Relaxed structures: Hf4GaGeC2

In Hf4GaGeC2, one C atom in 8 was replaced by F, Si or Cl. All runs used one cell of 32 atoms, in which the atoms and the lattice relaxed.

Hf4GaGeC2 (P-6m2), relaxed in BEEF-vdW (VASP):
{"group": "P-6m2", "cell": {"a": 3.294, "c": 13.802}, "sites": [["C", "2i", "2/3", "1/3", 0.2531], ["Ga", "1a", 0, 0, 0], ["Ge", "1d", "1/3", "2/3", 0.5], ["Hf", "2g", 0, 0, 0.3437], ["Hf", "2h", "1/3", "2/3", 0.1631]]}

F substituting for C in Hf4GaGeC2 (P-6m2), 1 in 8, relaxed in r2SCAN (our DFT code):
{"group": "P3m1", "cell": {"a": 6.57, "c": 13.715}, "sites": [["C", "1a", 0, 0, 0.7463], ["C", "3d", 0.0002, 0.5001, 0.7472], ["C", "3d", 0.0008, 0.5004, 0.2528], ["F", "1a", 0, 0, 0.2541], ["Ga", "1c", "2/3", "1/3", 0.9962], ["Ga", "3d", 0.1587, 0.3173, 0.0001], ["Ge", "1b", "1/3", "2/3", 0.5036], ["Ge", "3d", 0.3309, 0.1655, 0.5001], ["Hf", "1b", "1/3", "2/3", 0.1603], ["Hf", "1b", "1/3", "2/3", 0.8395], ["Hf", "1c", "2/3", "1/3", 0.3454], ["Hf", "1c", "2/3", "1/3", 0.6549], ["Hf", "3d", 0.1667, 0.3333, 0.6556], ["Hf", "3d", 0.1766, 0.3532, 0.3486], ["Hf", "3d", 0.3328, 0.1664, 0.8376], ["Hf", "3d", 0.3541, 0.1771, 0.1581]]}

F substituting for C in Hf4GaGeC2 (P-6m2), 1 in 8, relaxed in PBEsol (our DFT code):
{"group": "P3m1", "cell": {"a": 6.509, "c": 13.697}, "sites": [["C", "1a", 0, 0, 0.7469], ["C", "3d", 0.0002, 0.5001, 0.7476], ["C", "3d", 0.0008, 0.5004, 0.2525], ["F", "1a", 0, 0, 0.2527], ["Ga", "1c", "2/3", "1/3", 0.9966], ["Ga", "3d", 0.1608, 0.3217, 0], ["Ge", "1b", "1/3", "2/3", 0.5034], ["Ge", "3d", 0.3318, 0.1659, 0.5003], ["Hf", "1b", "1/3", "2/3", 0.1606], ["Hf", "1b", "1/3", "2/3", 0.839], ["Hf", "1c", "2/3", "1/3", 0.345], ["Hf", "1c", "2/3", "1/3", 0.6556], ["Hf", "3d", 0.1666, 0.3332, 0.6559], ["Hf", "3d", 0.1756, 0.3511, 0.3481], ["Hf", "3d", 0.3328, 0.1664, 0.8377], ["Hf", "3d", 0.3525, 0.1763, 0.1581]]}

F substituting for C in Hf4GaGeC2 (P-6m2), 1 in 8, relaxed in BEEF-vdW (VASP):
{"group": "P3m1", "cell": {"a": 6.576, "c": 13.872}, "sites": [["C", "1a", 0, 0, 0.7467], ["C", "3d", 0, 0.5, 0.7472], ["C", "3d", 0.0006, 0.5003, 0.2528], ["F", "1a", 0, 0, 0.2536], ["Ga", "1c", "2/3", "1/3", 0.9959], ["Ga", "3d", 0.1626, 0.3252, 0.9998], ["Ge", "1b", "1/3", "2/3", 0.5039], ["Ge", "3d", 0.3321, 0.1661, 0.5003], ["Hf", "1b", "1/3", "2/3", 0.1618], ["Hf", "1b", "1/3", "2/3", 0.8377], ["Hf", "1c", "2/3", "1/3", 0.3445], ["Hf", "1c", "2/3", "1/3", 0.6561], ["Hf", "3d", 0.1665, 0.333, 0.6563], ["Hf", "3d", 0.1766, 0.3532, 0.3483], ["Hf", "3d", 0.3326, 0.1663, 0.837], ["Hf", "3d", 0.3544, 0.1772, 0.1582]]}

F substituting for C in Hf4GaGeC2 (P-6m2), 1 in 8, relaxed in HSE06 (our DFT code):
{"group": "P3m1", "cell": {"a": 6.564, "c": 13.789}, "sites": [["C", "1a", 0, 0, 0.7463], ["C", "3d", 0, 0.5, 0.7471], ["C", "3d", 0.0008, 0.5004, 0.253], ["F", "1a", 0, 0, 0.2538], ["Ga", "1c", "2/3", "1/3", 0.9963], ["Ga", "3d", 0.1596, 0.3193, 0.0001], ["Ge", "1b", "1/3", "2/3", 0.5037], ["Ge", "3d", 0.3311, 0.1656, 0.5001], ["Hf", "1b", "1/3", "2/3", 0.1617], ["Hf", "1b", "1/3", "2/3", 0.8381], ["Hf", "1c", "2/3", "1/3", 0.3449], ["Hf", "1c", "2/3", "1/3", 0.6554], ["Hf", "3d", "1/6", 0.3333, 0.6559], ["Hf", "3d", 0.1766, 0.3532, 0.3483], ["Hf", "3d", 0.3327, 0.1664, 0.8368], ["Hf", "3d", 0.3543, 0.1772, 0.1587]]}

Si substituting for C in Hf4GaGeC2 (P-6m2), 1 in 8, relaxed in r2SCAN (our DFT code):
{"group": "P3m1", "cell": {"a": 6.673, "c": 13.683}, "sites": [["C", "1a", 0, 0, 0.7474], ["C", "3d", 0.5, 0.0001, 0.2541], ["C", "3d", 0.5001, 0.0003, 0.7465], ["Ga", "1c", "2/3", "1/3", 0.9929], ["Ga", "3d", 0.1763, 0.3526, 0.9987], ["Ge", "1b", "1/3", "2/3", 0.5055], ["Ge", "3d", 0.341, 0.1705, 0.5017], ["Hf", "1b", "1/3", "2/3", 0.1655], ["Hf", "1b", "1/3", "2/3", 0.8339], ["Hf", "1c", "2/3", "1/3", 0.3435], ["Hf", "1c", "2/3", "1/3", 0.6577], ["Hf", "3d", 0.1657, 0.3315, 0.6556], ["Hf", "3d", 0.176, 0.3521, 0.3514], ["Hf", "3d", 0.3321, 0.166, 0.8378], ["Hf", "3d", 0.3568, 0.1784, 0.155], ["Si", "1a", 0, 0, 0.2513]]}

Si substituting for C in Hf4GaGeC2 (P-6m2), 1 in 8, relaxed in PBEsol (our DFT code):
{"group": "P3m1", "cell": {"a": 6.61, "c": 13.668}, "sites": [["C", "1a", 0, 0, 0.7475], ["C", "3d", 0.0001, 0.5001, 0.2536], ["C", "3d", 0.5001, 0.0001, 0.7469], ["Ga", "1c", "2/3", "1/3", 0.9925], ["Ga", "3d", 0.1735, 0.3471, 0.9988], ["Ge", "1b", "1/3", "2/3", 0.5057], ["Ge", "3d", 0.34, 0.17, 0.5017], ["Hf", "1b", "1/3", "2/3", 0.165], ["Hf", "1b", "1/3", "2/3", 0.8347], ["Hf", "1c", "2/3", "1/3", 0.3433], ["Hf", "1c", "2/3", "1/3", 0.6579], ["Hf", "3d", 0.1659, 0.3318, 0.6561], ["Hf", "3d", 0.1764, 0.3527, 0.3511], ["Hf", "3d", 0.3321, 0.1661, 0.8374], ["Hf", "3d", 0.3576, 0.1788, 0.155], ["Si", "1a", 0, 0, 0.2511]]}

Si substituting for C in Hf4GaGeC2 (P-6m2), 1 in 8, relaxed in BEEF-vdW (VASP):
{"group": "P3m1", "cell": {"a": 6.681, "c": 13.829}, "sites": [["C", "1a", 0, 0, 0.7472], ["C", "3d", 0.0002, 0.5001, 0.2539], ["C", "3d", 0.5, 0, 0.7467], ["Ga", "1c", "2/3", "1/3", 0.9925], ["Ga", "3d", 0.1726, 0.3453, 0.9987], ["Ge", "1b", "1/3", "2/3", 0.5059], ["Ge", "3d", 0.3402, 0.1701, 0.5017], ["Hf", "1b", "1/3", "2/3", 0.1655], ["Hf", "1b", "1/3", "2/3", 0.8341], ["Hf", "1c", "2/3", "1/3", 0.3429], ["Hf", "1c", "2/3", "1/3", 0.6583], ["Hf", "3d", 0.1659, 0.3317, 0.6566], ["Hf", "3d", 0.1765, 0.3529, 0.3506], ["Hf", "3d", 0.3321, 0.1661, 0.8366], ["Hf", "3d", 0.3576, 0.1788, 0.156], ["Si", "1a", 0, 0, 0.2515]]}

Si substituting for C in Hf4GaGeC2 (P-6m2), 1 in 8, relaxed in HSE06 (our DFT code):
{"group": "P3m1", "cell": {"a": 6.668, "c": 13.764}, "sites": [["C", "1a", 0, 0, 0.7469], ["C", "3d", 0.0002, 0.5001, 0.2542], ["C", "3d", 0.5, 0.0001, 0.7463], ["Ga", "1c", "2/3", "1/3", 0.9931], ["Ga", "3d", 0.1741, 0.3482, 0.9987], ["Ge", "1b", "1/3", "2/3", 0.5054], ["Ge", "3d", 0.3411, 0.1705, 0.5016], ["Hf", "1b", "1/3", "2/3", 0.1659], ["Hf", "1b", "1/3", "2/3", 0.8335], ["Hf", "1c", "2/3", "1/3", 0.3433], ["Hf", "1c", "2/3", "1/3", 0.6579], ["Hf", "3d", 0.1659, 0.3317, 0.656], ["Hf", "3d", 0.1762, 0.3524, 0.3509], ["Hf", "3d", 0.3322, 0.1661, 0.8365], ["Hf", "3d", 0.3568, 0.1784, 0.1565], ["Si", "1a", 0, 0, 0.252]]}

Cl substituting for C in Hf4GaGeC2 (P-6m2), 1 in 8, relaxed in r2SCAN (our DFT code):
{"group": "P3m1", "cell": {"a": 6.616, "c": 13.73}, "sites": [["C", "1a", 0, 0, 0.747], ["C", "3d", 0.5, 0.0001, 0.7469], ["C", "3d", 0.5001, 0.0001, 0.2533], ["Cl", "1a", 0, 0, 0.252], ["Ga", "1c", "2/3", "1/3", 0.9939], ["Ga", "3d", 0.1679, 0.3359, 0.9988], ["Ge", "1b", "1/3", "2/3", 0.5058], ["Ge", "3d", 0.335, 0.1675, 0.5013], ["Hf", "1b", "1/3", "2/3", 0.1617], ["Hf", "1b", "1/3", "2/3", 0.837], ["Hf", "1c", "2/3", "1/3", 0.3456], ["Hf", "1c", "2/3", "1/3", 0.6559], ["Hf", "3d", 0.1661, 0.3322, 0.6558], ["Hf", "3d", 0.1782, 0.3563, 0.3511], ["Hf", "3d", 0.3326, 0.1663, 0.8376], ["Hf", "3d", 0.3584, 0.1792, 0.1555]]}

Cl substituting for C in Hf4GaGeC2 (P-6m2), 1 in 8, relaxed in PBEsol (our DFT code):
{"group": "P3m1", "cell": {"a": 6.549, "c": 13.726}, "sites": [["C", "1a", 0, 0, 0.7472], ["C", "3d", 0.5, 0, 0.253], ["C", "3d", 0.5, 0.0001, 0.7472], ["Cl", "1a", 0, 0, 0.2514], ["Ga", "1c", "2/3", "1/3", 0.9942], ["Ga", "3d", 0.1677, 0.3354, 0.9987], ["Ge", "1b", "1/3", "2/3", 0.5055], ["Ge", "3d", 0.3355, 0.1677, 0.5015], ["Hf", "1b", "1/3", "2/3", 0.1617], ["Hf", "1b", "1/3", "2/3", 0.8369], ["Hf", "1c", "2/3", "1/3", 0.3454], ["Hf", "1c", "2/3", "1/3", 0.6564], ["Hf", "3d", 0.1662, 0.3323, 0.6562], ["Hf", "3d", 0.177, 0.3539, 0.3504], ["Hf", "3d", 0.3326, 0.1663, 0.8374], ["Hf", "3d", 0.3568, 0.1784, 0.1559]]}

Cl substituting for C in Hf4GaGeC2 (P-6m2), 1 in 8, relaxed in BEEF-vdW (VASP):
{"group": "P3m1", "cell": {"a": 6.622, "c": 13.894}, "sites": [["C", "1a", 0, 0, 0.747], ["C", "3d", 0.5, 0, 0.2532], ["C", "3d", 0.5, 0.0001, 0.747], ["Cl", "1a", 0, 0, 0.252], ["Ga", "1c", "2/3", "1/3", 0.9934], ["Ga", "3d", 0.1677, 0.3353, 0.9986], ["Ge", "1b", "1/3", "2/3", 0.5062], ["Ge", "3d", 0.3352, 0.1676, 0.5015], ["Hf", "1b", "1/3", "2/3", 0.1626], ["Hf", "1b", "1/3", "2/3", 0.8361], ["Hf", "1c", "2/3", "1/3", 0.3449], ["Hf", "1c", "2/3", "1/3", 0.6568], ["Hf", "3d", 0.1661, 0.3322, 0.6567], ["Hf", "3d", 0.1786, 0.3572, 0.3508], ["Hf", "3d", 0.3325, 0.1662, 0.8366], ["Hf", "3d", 0.3595, 0.1798, 0.1559]]}

Cl substituting for C in Hf4GaGeC2 (P-6m2), 1 in 8, relaxed in HSE06 (our DFT code):
{"group": "P3m1", "cell": {"a": 6.601, "c": 13.833}, "sites": [["C", "1a", 0, 0, 0.7467], ["C", "3d", 0.5, 0.0001, 0.2534], ["C", "3d", 0.5001, 0.0001, 0.7467], ["Cl", "1a", 0, 0, 0.2523], ["Ga", "1c", "2/3", "1/3", 0.9943], ["Ga", "3d", 0.1678, 0.3356, 0.9987], ["Ge", "1b", "1/3", "2/3", 0.5056], ["Ge", "3d", 0.3349, 0.1675, 0.5014], ["Hf", "1b", "1/3", "2/3", 0.1626], ["Hf", "1b", "1/3", "2/3", 0.836], ["Hf", "1c", "2/3", "1/3", 0.3455], ["Hf", "1c", "2/3", "1/3", 0.6563], ["Hf", "3d", 0.1662, 0.3323, 0.6562], ["Hf", "3d", 0.1777, 0.3554, 0.3507], ["Hf", "3d", 0.3326, 0.1663, 0.8366], ["Hf", "3d", 0.3576, 0.1788, 0.1567]]}
